Relaxed structures: AuCuSn2

Biaxial strain was applied to AuCuSn2 in the (100) plane. Positive strain is tensile. Indices refer to the conventional cell of the ordered crystal (Imm2). On the hexagonal axes of the simpler crystal in which Cu and Au aren't told apart, (100) is of the type {11-20}. The atoms and the rest of the lattice relaxed, so that the only stress is the imposed one.

AuCuSn2 (Imm2), -3% biaxial strain in the (100) plane, relaxed in PBE (VASP):
{"group": "Imm2", "cell": {"a": 4.494, "b": 10.373, "c": 7.215}, "sites": [["Au", "4d", 0, 0.3665, 0.9896], ["Cu", "4d", 0, 0.1171, 0.0098], ["Sn", "2a", 0, 0, 0.666], ["Sn", "2b", 0, 0.5, 0.6436], ["Sn", "4d", 0, 0.2601, 0.3458]]}

AuCuSn2 (Imm2), -1.5% biaxial strain in the (100) plane, relaxed in PBE (VASP):
{"group": "Imm2", "cell": {"a": 4.419, "b": 10.534, "c": 7.327}, "sites": [["Au", "4d", 0, 0.1331, 0.9901], ["Cu", "4d", 0, 0.3826, 0.0091], ["Sn", "2a", 0, 0, 0.6479], ["Sn", "2b", 0, 0.5, 0.6701], ["Sn", "4d", 0, 0.2392, 0.3418]]}

AuCuSn2 (Imm2), +1.5% biaxial strain in the (100) plane, relaxed in PBE (VASP):
{"group": "Imm2", "cell": {"a": 4.274, "b": 10.855, "c": 7.55}, "sites": [["Au", "4d", 0, 0.3678, 0.9913], ["Cu", "4d", 0, 0.1181, 0.0077], ["Sn", "2a", 0, 0, 0.6794], ["Sn", "2b", 0, 0.5, 0.6572], ["Sn", "4d", 0, 0.2605, 0.3327]]}

AuCuSn2 (Imm2), +3% biaxial strain in the (100) plane, relaxed in PBE (VASP):
{"group": "Imm2", "cell": {"a": 4.201, "b": 11.015, "c": 7.661}, "sites": [["Au", "4d", 0, 0.3683, 0.9922], ["Cu", "4d", 0, 0.1185, 0.0068], ["Sn", "2a", 0, 0, 0.6836], ["Sn", "2b", 0, 0.5, 0.6616], ["Sn", "4d", 0, 0.2599, 0.3284]]}

AuCuSn2 (Imm2), +3% biaxial strain in the (100) plane, other dimensions held, relaxed in PBE (VASP):
{"group": "Imm2", "cell": {"a": 4.348, "b": 11.015, "c": 7.661}, "sites": [["Au", "4d", 0, 0.1327, 0.9924], ["Cu", "4d", 0, 0.3824, 0.0067], ["Sn", "2a", 0, 0, 0.658], ["Sn", "2b", 0, 0.5, 0.6777], ["Sn", "4d", 0, 0.2407, 0.3331]]}
